Monoclinic MnAgIn2Se3S from first principles

This crystal was modelled from MnAgIn2Se4 (I-42m) by replacing 25% of the Se by S in an ordered pattern.

How was it computed?
PBEsol: plane-wave DFT (GPAW), gave the structure
MACE-MPA-0: machine-learned potential, relaxed for itself

Computing times, on virtual CPUs of a shared Intel Xeon server
Method | k-points | One run
PBEsol (GPAW) | 8×8×8 | 6.3 min on 8 CPUs
r2SCAN (VASP) | 8×8×8 | not given
HSE06 (VASP) | 4×4×4 | not given
MACE-MPA-0 | n/a | under 1 s on 1 CPU
PBEsol+DMFT (w2dynamics) | 6×6×6 | not given
One run is the wall time to compute the 8-atom cell from scratch, at fixed geometry with those k-points, plus any analysis of its bands, orbitals and charges, which differs between methods. DMFT's k-points and times are for primitive cells, which can have fewer atoms, and one run covers its bands and all the iterations of its loop.

The formation energy's elemental references include antiferromagnetic fcc Mn and the S8 molecule. The density of states is a broadened average over interpolated bands, and can be 20% or more from the value at the Fermi level itself. The spins were started parallel, and another order may lie lower. The k-mesh alone can make changes of about 3% in the density of states, so its trend here is hardly resolved.

Where are the atoms?
The crystal is monoclinic (Cm). Its primitive cell in extended XYZ format, in Å:
8
Lattice="-2.977 2.977 5.7738 3.0017 -3.0017 5.7997 3.0081 3.0328 -5.7867" pbc="T T T"
Mn 0.081 -0.081 5.74
S 1.431 -1.431 4.411
Se 1.591 1.565 1.331
Se -1.419 1.419 4.485
Se 1.468 1.418 7.118
Ag 2.916 -2.916 5.76
In 2.989 -0.018 2.951
In 0.049 3.02 2.938

What does the calculation predict?
Property | PBEsol | MACE-MPA-0
Formation energy (eV/atom) | −0.330 | −0.431
Spin moment per atom (μB) | 0.53 | n/a
Volume per atom (Å³) | 26.12 | 27.87
Bulk modulus (GPa) | n/a | 37
Density of states within 0.4 eV of E_F (states/eV per atom) | 0.31 | n/a

It has no band gap in PBEsol, and the states at the Fermi level are mainly Mn d and In s. Dynamical mean-field theory (PBEsol+DMFT in w2dynamics; U = 6 eV and J = 0.76 eV on Mn d; a static U of 3 eV on S p and 3 eV on Se p) describes the paramagnet at 600 K. Such results depend on U and J, and some true Mott insulators stay metals. The paramagnet is a metal whose carriers scatter strongly off the large moments of Mn, so no mass enhancement is given. It has unscreened d moments of up to 4.2 μB.

What is known of its stability?
At 0 K, MACE-MPA-0 finds no imaginary vibration in a supercell of 64 atoms.